Computed properties of Pb2SnI6 (P-3m1)

The starting structure is that of PbI2 (P-3m1), with 1/3 of the Pb replaced by Sn in one ordered arrangement.

Method
Structure relaxed by rVV10 in our DFT code. Also run on that structure: the hybrid HSE06@PBE (GPAW). Relaxed separately: r2SCAN+rVV10 (our DFT code).

Computing times, on virtual CPUs of a shared Intel Xeon (Granite Rapids) server
Method | k-points | One run
rVV10 (our DFT code) | 7×7×1 | 87 s on 1 CPU
r2SCAN+rVV10 (our DFT code) | 7×7×1 | 81 s on 1 CPU
HSE06@PBE (GPAW) | 4×4×1 | not given
One run is the wall time to compute the 9-atom cell from scratch, at fixed geometry with those k-points, plus any analysis of its bands, orbitals and charges, which differs between methods.

The HSE06@PBE k-mesh misses a band edge, which was reached by a step of 0.14 eV along the rVV10 bands. Spin-orbit coupling is left out of the properties listed below, though the crystal holds I and Pb. The formation energy's elemental references include the I2 molecule. The geometry comes from the rVV10 functional, which tends to make lattice constants too large, by up to about 3%.

Structure
data_Pb2SnI6
_symmetry_space_group_name_H-M 'P-3m1'
_symmetry_Int_Tables_number 164
_cell_length_a 4.587
_cell_length_b 4.587
_cell_length_c 20.849
_cell_angle_alpha 90
_cell_angle_beta 90
_cell_angle_gamma 120
loop_
_atom_site_label
_atom_site_fract_x
_atom_site_fract_y
_atom_site_fract_z
Sn1 0 0 0.5
I1 0.6667 0.3333 0.0751
I2 0.6667 0.3333 0.4103
I3 0.3333 0.6667 0.2603
Pb1 0 0 0.1677

Properties
Property | rVV10 | HSE06@PBE | r2SCAN+rVV10
Band gap (eV) | 1.78 | 2.52 | 2.26
Formation energy (eV/atom) | −0.956 | n/a | −0.937
Volume per atom (Å³) | 42.21 | n/a | 41.77
Bulk modulus (GPa) | 18 | n/a | 14

In rVV10 the gap is direct; the valence edge is mainly I p; the conduction edge is mainly Sn p and Pb p. Local-orbital LDA in the program SIESTA disagrees on the volume per atom, giving 37.65 Å³.

Stability
At 0 K, rVV10 finds no imaginary vibration at the zone centre.